Triclinic Ba2SrCaS4 from first principles

This crystal was modelled from Ba2SrCaS4 (P2/m) by rearranging the Sr and Ba atoms into a pattern of space group P-1.

VASP relaxed the cell in HSE06, with PBE PAW potentials (S, Ca_sv, Sr_sv, Ba_sv_GW), a 520 eV cutoff, Gaussian smearing of 0.02 eV, 25% exact exchange screened at 0.2 1/Å, and energies, forces and stresses corrected to twice the k-points along each axis by r2SCAN's change. A copy was also relaxed with r2SCAN (VASP) and the machine-learned potential PET-OMat-S+D3(BJ).

Computing times, on virtual CPUs of a shared Intel Xeon server
Method | k-points | One run
HSE06 (VASP) | 2×2×2 | 14 min on 16 CPUs
r2SCAN (VASP) | 4×4×4 | 9.6 min on 16 CPUs
PET-OMat-S+D3(BJ) | n/a | under 1 s on 1 CPU
One run is the wall time to compute the 16-atom cell from scratch, at fixed geometry with those k-points, plus any analysis of its bands, orbitals and charges, which differs between methods. Semilocal runs correct the energies, forces and stresses of HSE06 (VASP) for a coarse k-mesh, and a single run's time leaves them out.

The formation energy's elemental references include the S8 molecule. The HSE06 k-mesh is coarse, which can put its gap about 0.05 eV off.

The crystal is triclinic (P-1). Its primitive cell in POSCAR format:
Ba2SrCaS4
1.0
-7.5363 4.3526 -0.0184
-7.5388 -4.3569 -0.0166
5.0121 -0.0001 7.1265
S Ca Sr Ba
8 2 2 4
Direct
0.2455 0.2361 0.727
0.7411 0.7502 0.732
0.7545 0.7639 0.2548
0.2589 0.2498 0.2498
0.2499 0.7585 0.2565
0.7544 0.2456 0.2534
0.2456 0.7544 0.7284
0.7501 0.2415 0.7254
0 0 0.4909
0.5 0.5 0.4909
0.5 0 0.4909
0 0 0.9909
0 0.5 0.4909
0.5 0.5 0.9909
0 0.5 0.9909
0.5 0 0.9909

Property | HSE06 | r2SCAN | PET-OMat-S+D3(BJ)
Band gap (eV) | 3.15 | 2.55 | n/a
Formation energy (eV/atom) | −2.246 | −2.389 | −2.212
Volume per atom (Å³) | 29.19 | 29.36 | 28.72
Bulk modulus (GPa) | n/a | n/a | 50

In HSE06 the gap is direct in this ordered cell; the valence edge is mainly S p; the conduction edge is mainly Ba d and Sr d.

At 0 K, PET-OMat-S+D3(BJ) finds no imaginary vibration at the zone centre. In HSE06 another ordering, of space group P2/m, lies 19 meV/atom lower.